Relaxed structures: Ba3Hf2ZrO9

In Ba3Hf2ZrO9, one O atom in 18 (next to 1 Hf and 1 Zr) was replaced by N, S or Cl. All runs used one cell of 30 atoms, in which the atoms and the lattice relaxed.

N substituting for O (next to 1 Hf and 1 Zr) in Ba3Hf2ZrO9 (P-3m1), 1 in 18, spin-polarized, relaxed in r2SCAN:
30
Lattice="2.9782 -5.1409 0.0215 2.9631 5.1322 0 0.0527 -0.0304 14.5325" pbc="T T T"
Hf 2.943 1.723 1.196
Ba 2.956 -1.707 2.432
O 1.449 0.884 2.392
O 4.387 0.889 2.445
O 2.922 3.435 2.392
Zr 5.907 0.011 3.619
Ba 2.984 1.699 4.849
O 2.997 -3.433 4.872
N 1.513 -0.874 4.857
O 4.472 -0.879 4.872
Hf 3.043 -1.757 6.113
O 1.564 -2.616 7.303
Ba 0.052 -0.03 7.27
O 3.048 -0.046 7.303
O 1.574 2.513 7.255
Hf 3.029 1.673 8.492
Ba 3.025 -1.746 9.723
O 1.537 0.832 9.69
O 4.493 0.828 9.72
O 3.011 3.385 9.69
Zr 0.046 -0.027 10.9
O 3.018 -3.446 12.134
O 1.536 -0.887 12.126
O 4.494 -0.891 12.134
Ba 3.012 1.682 12.115
Hf 3.014 -1.74 13.341
O 4.504 -2.6 14.528
O 3.014 -0.028 14.54
Ba 5.977 -0.03 14.535
O 4.495 2.536 14.54

N substituting for O (next to 1 Hf and 1 Zr) in Ba3Hf2ZrO9 (P-3m1), 1 in 18, spin-polarized, relaxed in PBEsol:
30
Lattice="2.9607 -5.1077 0.018 2.9431 5.0975 0 0.0441 -0.0255 14.4852" pbc="T T T"
O 2.951 -0.004 0.009
O 4.422 2.544 0.009
Hf 2.928 1.708 1.19
Ba 2.945 -1.7 2.413
O 1.424 0.881 2.365
O 4.352 0.886 2.448
O 2.892 3.424 2.365
Zr 5.879 0.004 3.603
N 1.501 -0.866 4.837
Ba 2.962 1.688 4.831
O 2.977 -3.412 4.853
O 4.443 -0.872 4.853
Hf 3.008 -1.737 6.089
O 1.563 2.496 7.224
O 1.561 -2.599 7.296
O 3.031 -0.053 7.296
Ba 0.039 -0.023 7.255
Hf 2.999 1.667 8.465
Ba 2.997 -1.731 9.689
O 1.515 0.832 9.658
O 4.456 0.826 9.693
O 2.98 3.37 9.658
Zr 0.038 -0.022 10.867
O 2.992 -3.421 12.09
O 1.517 -0.876 12.086
O 4.459 -0.881 12.09
Ba 2.986 1.674 12.073
Hf 2.991 -1.727 13.292
O 4.474 -2.583 14.468
Ba 5.935 -0.028 14.483

N substituting for O (next to 1 Hf and 1 Zr) in Ba3Hf2ZrO9 (P-3m1), 1 in 18, spin-polarized, relaxed in r2SCAN+D3(BJ)-ATM:
30
Lattice="2.9726 -5.1312 0.0213 2.9575 5.1225 0 0.0521 -0.0301 14.5052" pbc="T T T"
Hf 2.937 1.719 1.193
Ba 2.95 -1.703 2.427
O 1.448 0.882 2.388
O 4.381 0.886 2.439
O 2.918 3.428 2.388
Zr 5.895 0.011 3.612
N 1.509 -0.871 4.849
Ba 2.977 1.696 4.839
O 2.99 -3.426 4.861
O 4.462 -0.876 4.861
Hf 3.036 -1.753 6.1
O 1.572 2.507 7.239
O 1.561 -2.612 7.29
Ba 0.052 -0.03 7.257
O 3.042 -0.046 7.29
Hf 3.022 1.67 8.475
Ba 3.019 -1.743 9.704
O 1.533 0.831 9.671
O 4.483 0.827 9.703
O 3.004 3.38 9.671
Zr 0.046 -0.027 10.88
O 3.013 -3.44 12.112
O 1.534 -0.885 12.102
O 4.486 -0.89 12.112
Ba 3.006 1.679 12.092
Hf 3.008 -1.737 13.316
O 4.495 -2.595 14.502
O 3.008 -0.028 14.512
Ba 5.966 -0.029 14.507
O 4.485 2.532 14.512

S substituting for O (next to 1 Hf and 1 Zr) in Ba3Hf2ZrO9 (P-3m1), 1 in 18, relaxed in r2SCAN:
30
Lattice="3.0591 -5.1867 0.0814 2.9623 5.1309 0 0.1995 -0.1152 14.6751" pbc="T T T"
Hf 2.876 1.76 1.187
O 1.307 0.949 2.287
O 2.794 3.525 2.287
Ba 2.992 -1.727 2.353
O 4.304 0.936 2.532
Zr 5.828 0.056 3.621
S 1.6 -0.924 4.911
Ba 3.041 1.665 4.908
O 3.127 -3.511 4.981
O 4.604 -0.952 4.981
Hf 3.347 -1.932 6.319
O 1.806 2.378 7.308
O 1.856 -2.766 7.546
O 3.323 -0.224 7.546
Ba 0.166 -0.096 7.46
Hf 3.243 1.548 8.637
O 1.672 0.759 9.806
O 3.141 3.304 9.806
Ba 3.218 -1.858 9.905
O 4.667 0.726 9.933
Zr 0.177 -0.102 11.024
O 3.206 -3.555 12.302
O 1.686 -0.974 12.265
O 4.682 -0.999 12.302
Ba 3.162 1.595 12.254
Hf 3.181 -1.836 13.49
O 4.706 -2.717 14.651
O 3.182 -0.121 14.702
Ba 6.16 -0.136 14.693
O 4.658 2.436 14.702

S substituting for O (next to 1 Hf and 1 Zr) in Ba3Hf2ZrO9 (P-3m1), 1 in 18, relaxed in PBEsol:
30
Lattice="3.0416 -5.1583 0.0798 2.9464 5.1033 0 0.1954 -0.1128 14.5973" pbc="T T T"
Hf 2.859 1.751 1.179
Ba 2.975 -1.717 2.342
O 1.287 0.949 2.269
O 2.768 3.515 2.269
O 4.266 0.939 2.532
Zr 5.79 0.059 3.6
S 1.589 -0.918 4.886
Ba 3.013 1.663 4.867
O 3.11 -3.493 4.951
O 4.579 -0.947 4.951
Hf 3.33 -1.923 6.288
O 1.814 2.355 7.249
Ba 0.162 -0.093 7.417
O 1.863 -2.758 7.52
O 3.32 -0.234 7.52
Hf 3.224 1.541 8.591
O 1.65 0.762 9.748
O 3.112 3.293 9.748
Ba 3.199 -1.847 9.856
O 4.631 0.729 9.897
Zr 0.172 -0.099 10.964
O 3.187 -3.536 12.236
O 1.674 -0.966 12.197
O 4.656 -0.992 12.236
Ba 3.141 1.589 12.187
Hf 3.161 -1.825 13.417
O 4.683 -2.704 14.563
O 3.169 -0.122 14.63
Ba 6.122 -0.133 14.611
O 4.636 2.42 14.63

S substituting for O (next to 1 Hf and 1 Zr) in Ba3Hf2ZrO9 (P-3m1), 1 in 18, relaxed in r2SCAN+D3(BJ)-ATM:
30
Lattice="3.0525 -5.1764 0.0807 2.9566 5.121 0 0.1978 -0.1142 14.6464" pbc="T T T"
Hf 2.871 1.756 1.185
Ba 2.985 -1.723 2.347
O 1.304 0.947 2.282
O 2.789 3.518 2.282
O 4.293 0.935 2.528
Zr 5.816 0.056 3.614
S 1.597 -0.922 4.899
Ba 3.035 1.662 4.9
O 3.121 -3.505 4.972
O 4.596 -0.95 4.972
Hf 3.339 -1.928 6.307
O 1.801 2.374 7.295
Ba 0.166 -0.096 7.443
O 1.85 -2.759 7.53
O 3.314 -0.223 7.53
Hf 3.236 1.546 8.62
O 1.667 0.758 9.787
O 3.133 3.298 9.787
Ba 3.211 -1.854 9.885
O 4.657 0.725 9.913
Zr 0.176 -0.101 11.003
O 1.681 -0.971 12.241
Ba 3.154 1.593 12.23
O 3.198 -3.547 12.277
O 4.671 -0.996 12.277
Hf 3.173 -1.832 13.463
O 4.696 -2.711 14.621
O 3.175 -0.12 14.674
Ba 6.146 -0.135 14.664
O 4.648 2.431 14.674

Cl substituting for O (next to 1 Hf and 1 Zr) in Ba3Hf2ZrO9 (P-3m1), 1 in 18, relaxed in r2SCAN:
30
Lattice="3.0529 -5.1813 0.0832 2.9607 5.128 0 0.2037 -0.1176 14.7046" pbc="T T T"
Hf 2.874 1.759 1.184
Ba 2.991 -1.727 2.288
O 1.344 0.925 2.35
O 2.831 3.502 2.35
O 4.305 0.933 2.514
Zr 5.786 0.078 3.585
Cl 1.589 -0.918 4.936
Ba 3.05 1.658 4.912
O 3.113 -3.495 4.989
O 4.584 -0.949 4.989
Hf 3.388 -1.956 6.372
O 1.804 2.377 7.33
O 1.822 -2.738 7.502
O 3.282 -0.209 7.502
Ba 0.17 -0.098 7.567
Hf 3.248 1.543 8.667
O 1.691 0.746 9.82
O 3.16 3.291 9.82
O 4.691 0.71 9.904
Ba 3.211 -1.854 9.963
Zr 0.188 -0.108 11.058
O 3.204 -3.551 12.33
O 1.691 -0.977 12.288
O 4.677 -0.999 12.33
Ba 3.162 1.593 12.28
Hf 3.174 -1.832 13.51
O 4.673 -2.698 14.73
O 3.16 -0.114 14.732
Ba 6.163 -0.139 14.691
O 4.639 2.448 14.732

Cl substituting for O (next to 1 Hf and 1 Zr) in Ba3Hf2ZrO9 (P-3m1), 1 in 18, relaxed in PBEsol:
30
Lattice="3.0366 -5.1521 0.0814 2.9436 5.0984 0 0.1993 -0.1151 14.6227" pbc="T T T"
Hf 2.856 1.75 1.177
Ba 2.975 -1.717 2.27
O 1.328 0.922 2.335
O 2.809 3.488 2.335
O 4.27 0.933 2.513
Zr 5.751 0.079 3.564
Cl 1.579 -0.912 4.905
Ba 3.028 1.651 4.882
O 3.096 -3.478 4.957
O 4.56 -0.943 4.957
Hf 3.37 -1.945 6.335
O 1.803 2.358 7.281
O 1.816 -2.724 7.463
O 3.267 -0.21 7.463
Ba 0.168 -0.097 7.53
Hf 3.229 1.535 8.617
O 1.675 0.743 9.764
O 3.137 3.276 9.764
Ba 3.19 -1.842 9.912
O 4.666 0.705 9.851
Zr 0.184 -0.106 10.996
O 1.677 -0.968 12.22
Ba 3.141 1.585 12.209
O 3.183 -3.531 12.259
O 4.65 -0.991 12.259
Hf 3.153 -1.821 13.434
O 4.645 -2.682 14.644
Ba 6.127 -0.138 14.602
O 3.143 -0.114 14.654
O 4.614 2.433 14.654

Cl substituting for O (next to 1 Hf and 1 Zr) in Ba3Hf2ZrO9 (P-3m1), 1 in 18, relaxed in r2SCAN+D3(BJ)-ATM:
30
Lattice="3.046 -5.1706 0.0825 2.9549 5.118 0 0.2018 -0.1165 14.6743" pbc="T T T"
Hf 2.869 1.756 1.181
Ba 2.985 -1.723 2.286
O 1.343 0.922 2.346
O 2.828 3.494 2.346
O 4.297 0.931 2.507
Zr 5.775 0.078 3.578
Cl 1.585 -0.915 4.926
Ba 3.044 1.655 4.902
O 3.106 -3.488 4.978
O 4.573 -0.946 4.978
Hf 3.379 -1.951 6.357
O 1.799 2.373 7.316
O 1.815 -2.731 7.485
O 3.272 -0.206 7.485
Ba 0.169 -0.098 7.549
Hf 3.239 1.542 8.648
O 1.685 0.746 9.8
O 3.152 3.285 9.8
Ba 3.203 -1.849 9.941
O 4.681 0.71 9.883
Zr 0.186 -0.107 11.035
O 3.196 -3.543 12.304
O 1.686 -0.974 12.263
O 4.666 -0.996 12.304
Ba 3.154 1.591 12.255
Hf 3.165 -1.828 13.483
O 4.661 -2.691 14.699
O 3.153 -0.113 14.701
Ba 6.148 -0.138 14.662
O 4.629 2.444 14.701
